Relaxed structures: V5WRu4

In V5WRu4, every V atom was replaced by Ti, Mo or Ta. Each began in the structure of V5WRu4, and the atoms and the lattice relaxed within its symmetry.

V5WRu4 (P4/mmm), relaxed in r2SCAN+SOC:
{"group": "P4/mmm", "cell": {"a": 3.004, "c": 15.021}, "sites": [["Ru", "2h", 0.5, 0.5, 0.0982], ["Ru", "2h", 0.5, 0.5, 0.2959], ["V", "1a", 0, 0, 0], ["V", "2g", 0, 0, 0.1984], ["V", "2g", 0, 0, 0.3993], ["W", "1d", 0.5, 0.5, 0.5]]}

V5WRu4 (P4/mmm), relaxed in HSE06:
{"group": "P4/mmm", "cell": {"a": 2.992, "c": 14.916}, "sites": [["Ru", "2h", 0.5, 0.5, 0.0978], ["Ru", "2h", 0.5, 0.5, 0.2949], ["V", "1a", 0, 0, 0], ["V", "2g", 0, 0, 0.1981], ["V", "2g", 0, 0, 0.3986], ["W", "1d", 0.5, 0.5, 0.5]]}

V5WRu4 (P4/mmm), relaxed in HSEsol:
{"group": "P4/mmm", "cell": {"a": 2.97, "c": 14.826}, "sites": [["Ru", "2h", 0.5, 0.5, 0.098], ["Ru", "2h", 0.5, 0.5, 0.2952], ["V", "1a", 0, 0, 0], ["V", "2g", 0, 0, 0.1981], ["V", "2g", 0, 0, 0.3987], ["W", "1d", 0.5, 0.5, 0.5]]}

Ti5WRu4 (P4/mmm), relaxed in r2SCAN+SOC:
{"group": "P4/mmm", "cell": {"a": 3.072, "c": 15.6}, "sites": [["Ru", "2h", 0.5, 0.5, 0.0981], ["Ru", "2h", 0.5, 0.5, 0.2942], ["Ti", "1a", 0, 0, 0], ["Ti", "2g", 0, 0, 0.1974], ["Ti", "2g", 0, 0, 0.394], ["W", "1d", 0.5, 0.5, 0.5]]}

Mo5WRu4 (P4/mmm), unstable to distortion according to a learned potential, relaxed in PBEsol:
{"group": "P4/mmm", "cell": {"a": 3.193, "c": 14.487}, "sites": [["Mo", "1a", 0, 0, 0], ["Mo", "2g", 0, 0, 0.1889], ["Mo", "2g", 0, 0, 0.3959], ["Ru", "2h", 0.5, 0.5, 0.101], ["Ru", "2h", 0.5, 0.5, 0.2918], ["W", "1d", 0.5, 0.5, 0.5]]}

Mo5WRu4 (P4/mmm), unstable to distortion according to a learned potential, relaxed in r2SCAN+SOC:
{"group": "P4/mmm", "cell": {"a": 3.207, "c": 14.619}, "sites": [["Mo", "1a", 0, 0, 0], ["Mo", "2g", 0, 0, 0.1867], ["Mo", "2g", 0, 0, 0.3962], ["Ru", "2h", 0.5, 0.5, 0.1018], ["Ru", "2h", 0.5, 0.5, 0.292], ["W", "1d", 0.5, 0.5, 0.5]]}

Ta5WRu4 (P4/mmm), relaxed in PBEsol:
{"group": "P4/mmm", "cell": {"a": 3.183, "c": 15.492}, "sites": [["Ru", "2h", 0.5, 0.5, 0.0984], ["Ru", "2h", 0.5, 0.5, 0.2943], ["Ta", "1a", 0, 0, 0], ["Ta", "2g", 0, 0, 0.1971], ["Ta", "2g", 0, 0, 0.3992], ["W", "1d", 0.5, 0.5, 0.5]]}

Ta5WRu4 (P4/mmm), relaxed in r2SCAN+SOC:
{"group": "P4/mmm", "cell": {"a": 3.194, "c": 15.618}, "sites": [["Ru", "2h", 0.5, 0.5, 0.0986], ["Ru", "2h", 0.5, 0.5, 0.2941], ["Ta", "1a", 0, 0, 0], ["Ta", "2g", 0, 0, 0.1971], ["Ta", "2g", 0, 0, 0.3994], ["W", "1d", 0.5, 0.5, 0.5]]}

Ta5WRu4 (P4/mmm), relaxed in HSE06:
{"group": "P4/mmm", "cell": {"a": 3.181, "c": 15.646}, "sites": [["Ru", "2h", 0.5, 0.5, 0.0987], ["Ru", "2h", 0.5, 0.5, 0.2937], ["Ta", "1a", 0, 0, 0], ["Ta", "2g", 0, 0, 0.1965], ["Ta", "2g", 0, 0, 0.4004], ["W", "1d", 0.5, 0.5, 0.5]]}

Ta5WRu4 (P4/mmm), relaxed in HSEsol:
{"group": "P4/mmm", "cell": {"a": 3.161, "c": 15.547}, "sites": [["Ru", "2h", 0.5, 0.5, 0.0987], ["Ru", "2h", 0.5, 0.5, 0.2938], ["Ta", "1a", 0, 0, 0], ["Ta", "2g", 0, 0, 0.1966], ["Ta", "2g", 0, 0, 0.4003], ["W", "1d", 0.5, 0.5, 0.5]]}

Ti5WRu4 (P4/mmm), held on the lattice of V5WRu4, relaxed in r2SCAN:
{"group": "P4/mmm", "cell": {"a": 3.004, "c": 15.018}, "sites": [["Ru", "2h", 0.5, 0.5, 0.0984], ["Ru", "2h", 0.5, 0.5, 0.2953], ["Ti", "1a", 0, 0, 0], ["Ti", "2g", 0, 0, 0.1982], ["Ti", "2g", 0, 0, 0.3955], ["W", "1d", 0.5, 0.5, 0.5]]}

Ti5WRu4 (P4/mmm), held on the lattice of V5WRu4, relaxed in PBEsol:
{"group": "P4/mmm", "cell": {"a": 2.988, "c": 14.935}, "sites": [["Ru", "2h", 0.5, 0.5, 0.0986], ["Ru", "2h", 0.5, 0.5, 0.2957], ["Ti", "1a", 0, 0, 0], ["Ti", "2g", 0, 0, 0.1982], ["Ti", "2g", 0, 0, 0.3959], ["W", "1d", 0.5, 0.5, 0.5]]}

Ti5WRu4 (P4/mmm), held on the lattice of V5WRu4, relaxed in r2SCAN+SOC:
{"group": "P4/mmm", "cell": {"a": 3.003, "c": 15.022}, "sites": [["Ru", "2h", 0.5, 0.5, 0.0985], ["Ru", "2h", 0.5, 0.5, 0.2953], ["Ti", "1a", 0, 0, 0], ["Ti", "2g", 0, 0, 0.1982], ["Ti", "2g", 0, 0, 0.3954], ["W", "1d", 0.5, 0.5, 0.5]]}
